Relaxed structures: Pd5Au2Cu

A uniaxial stress strained Pd5Au2Cu along [100]. Positive strain is tensile. Indices refer to the conventional cell of the ordered crystal (I4/mmm). On the cubic axes of the simpler crystal in which Cu and Pd aren't told apart, [100] is of the type <110>. The atoms and the rest of the lattice relaxed, so that the only stress is the imposed one.

Pd5Au2Cu (I4/mmm), relaxed in PBEsol (Quantum ESPRESSO):
{"group": "I4/mmm", "cell": {"a": 5.471, "c": 7.917}, "sites": [["Au", "4c", 0, 0.5, 0], ["Cu", "2b", 0, 0, 0.5], ["Pd", "2a", 0, 0, 0], ["Pd", "8f", 0.25, 0.25, 0.25]]}

Pd5Au2Cu (I4/mmm), +0.75% uniaxial strain along [100], relaxed in r2SCAN (VASP):
{"group": "Immm", "cell": {"a": 5.516, "b": 5.557, "c": 7.973}, "sites": [["Au", "2b", 0, 0.5, 0.5], ["Au", "2d", 0, 0.5, 0], ["Cu", "2c", 0, 0, 0.5], ["Pd", "2a", 0, 0, 0], ["Pd", "8k", 0.25, 0.25, 0.25]]}

Pd5Au2Cu (I4/mmm), +0.75% uniaxial strain along [100], relaxed in PBEsol (Quantum ESPRESSO):
{"group": "Immm", "cell": {"a": 5.472, "b": 5.512, "c": 7.873}, "sites": [["Au", "2b", 0, 0.5, 0.5], ["Au", "2d", 0, 0.5, 0], ["Cu", "2c", 0, 0, 0.5], ["Pd", "2a", 0, 0, 0], ["Pd", "8k", 0.25, 0.25, 0.25]]}

Pd5Au2Cu (I4/mmm), +1.5% uniaxial strain along [100], relaxed in r2SCAN (VASP):
{"group": "Immm", "cell": {"a": 5.516, "b": 5.598, "c": 7.928}, "sites": [["Au", "2b", 0, 0.5, 0.5], ["Au", "2d", 0, 0.5, 0], ["Cu", "2c", 0, 0, 0.5], ["Pd", "2a", 0, 0, 0], ["Pd", "8k", 0.25, 0.25, 0.25]]}

Pd5Au2Cu (I4/mmm), +1.5% uniaxial strain along [100], relaxed in PBEsol (Quantum ESPRESSO):
{"group": "Immm", "cell": {"a": 5.473, "b": 5.553, "c": 7.828}, "sites": [["Au", "2b", 0, 0.5, 0.5], ["Au", "2d", 0, 0.5, 0], ["Cu", "2c", 0, 0, 0.5], ["Pd", "2a", 0, 0, 0], ["Pd", "8k", 0.25, 0.25, 0.25]]}

Pd5Au2Cu (I4/mmm), +2.25% uniaxial strain along [100], relaxed in r2SCAN (VASP):
{"group": "Immm", "cell": {"a": 5.518, "b": 5.64, "c": 7.881}, "sites": [["Au", "2b", 0, 0.5, 0.5], ["Au", "2d", 0, 0.5, 0], ["Cu", "2c", 0, 0, 0.5], ["Pd", "2a", 0, 0, 0], ["Pd", "8k", 0.25, 0.25, 0.25]]}

Pd5Au2Cu (I4/mmm), +2.25% uniaxial strain along [100], relaxed in PBEsol (Quantum ESPRESSO):
{"group": "Immm", "cell": {"a": 5.475, "b": 5.594, "c": 7.782}, "sites": [["Au", "2b", 0, 0.5, 0.5], ["Au", "2d", 0, 0.5, 0], ["Cu", "2c", 0, 0, 0.5], ["Pd", "2a", 0, 0, 0], ["Pd", "8k", 0.25, 0.25, 0.25]]}

Pd5Au2Cu (I4/mmm), +2.25% uniaxial strain along [100], other dimensions held, relaxed in r2SCAN (VASP):
{"group": "Immm", "cell": {"a": 5.516, "b": 5.64, "c": 8.016}, "sites": [["Au", "2b", 0, 0.5, 0.5], ["Au", "2d", 0, 0.5, 0], ["Cu", "2c", 0, 0, 0.5], ["Pd", "2a", 0, 0, 0], ["Pd", "8k", 0.25, 0.25, 0.25]]}

Pd5Au2Cu (I4/mmm), +2.25% uniaxial strain along [100], other dimensions held, relaxed in PBEsol (Quantum ESPRESSO):
{"group": "Immm", "cell": {"a": 5.471, "b": 5.594, "c": 7.917}, "sites": [["Au", "2b", 0, 0.5, 0.5], ["Au", "2d", 0, 0.5, 0], ["Cu", "2c", 0, 0, 0.5], ["Pd", "2a", 0, 0, 0], ["Pd", "8k", 0.25, 0.25, 0.25]]}
